Relaxed structures: SrSi

Films of SrSi with (100) faces were cut to different thicknesses. Each has the bulk's composition, and bare surfaces. The in-plane lattice was held at the bulk's, and all atoms relaxed.

SrSi (Cmcm), relaxed in LDA (GPAW):
{"group": "Cmcm", "cell": {"a": 4.703, "b": 11.148, "c": 3.968}, "sites": [["Si", "4c", 0, 0.0643, 0.75], ["Sr", "4c", 0, 0.3596, 0.75]]}

The (100) surface of SrSi (Cmcm), 4.7 Å film, relaxed in LDA (GPAW):
8
Lattice="11.1482 0 0 0 3.9677 0 0 0 15.3515" pbc="T T F"
Sr 9.136 0.992 6.104
Sr 2.012 2.976 6.104
Si 6.222 0.992 7.397
Si 4.926 2.976 7.397
Si 0.648 0.992 7.955
Si 10.5 2.976 7.955
Sr 3.562 0.992 9.247
Sr 7.586 2.976 9.247

The (100) surface of SrSi (Cmcm), 7.1 Å film, relaxed in LDA (GPAW):
12
Lattice="11.1482 0 0 0 3.9677 0 0 0 17.703" pbc="T T F"
Sr 9.466 0.992 6.514
Sr 1.682 2.976 6.514
Si 6.228 0.992 6.623
Si 4.92 2.976 6.623
Si 0.723 0.992 8.851
Sr 3.946 0.992 8.851
Sr 7.203 2.976 8.851
Si 10.425 2.976 8.851
Si 6.228 0.992 11.08
Si 4.92 2.976 11.08
Sr 9.466 0.992 11.189
Sr 1.682 2.976 11.189

The (100) surface of SrSi (Cmcm), 9.4 Å film, relaxed in LDA (GPAW):
16
Lattice="11.1482 0 0 0 3.9677 0 0 0 20.0545" pbc="T T F"
Sr 9.424 0.992 6.379
Sr 1.724 2.976 6.379
Si 6.227 0.992 6.774
Si 4.921 2.976 6.774
Si 0.72 0.992 8.64
Si 10.428 2.976 8.64
Sr 3.989 0.992 9.014
Sr 7.16 2.976 9.014
Sr 9.563 0.992 11.041
Sr 1.586 2.976 11.041
Si 6.294 0.992 11.415
Si 4.854 2.976 11.415
Si 0.653 0.992 13.281
Si 10.495 2.976 13.281
Sr 3.85 0.992 13.676
Sr 7.299 2.976 13.676
